Relaxed structures: AuPb2Sn2

In AuPb2Sn2, every Au atom was replaced by Cu or Ag. Each began in the structure of AuPb2Sn2, and the atoms and the lattice relaxed within its symmetry.

CuPb2Sn2 (Ccc2), relaxed in PBEsol (VASP):
{"group": "Ccc2", "cell": {"a": 6.495, "b": 11.978, "c": 6.424}, "sites": [["Cu", "4c", 0.25, 0.25, 0.9901], ["Pb", "8d", 0.0848, 0.376, 0.3249], ["Sn", "8d", 0.0675, 0.1246, 0.6801]]}

AgPb2Sn2 (Ccc2), unstable to distortion according to a learned potential, relaxed in PBEsol (VASP):
{"group": "Ccc2", "cell": {"a": 6.719, "b": 11.739, "c": 6.747}, "sites": [["Ag", "4c", 0.25, 0.25, 0.5114], ["Pb", "8d", 0.1019, 0.379, 0.166], ["Sn", "8d", 0.0774, 0.1227, 0.8284]]}

CuPb2Sn2 (Ccc2), held on the lattice of AuPb2Sn2, relaxed in r2SCAN (VASP):
{"group": "Ccc2", "cell": {"a": 6.742, "b": 12.088, "c": 6.735}, "sites": [["Cu", "4c", 0.25, 0.25, 0.9881], ["Pb", "8d", 0.0898, 0.3737, 0.3285], ["Sn", "8d", 0.0627, 0.1298, 0.6775]]}

CuPb2Sn2 (Ccc2), held on the lattice of AuPb2Sn2, relaxed in PBEsol (VASP):
{"group": "Ccc2", "cell": {"a": 6.684, "b": 11.86, "c": 6.712}, "sites": [["Cu", "4c", 0.25, 0.25, 0.4895], ["Pb", "8d", 0.0929, 0.1262, 0.8275], ["Sn", "8d", 0.0724, 0.371, 0.1777]]}
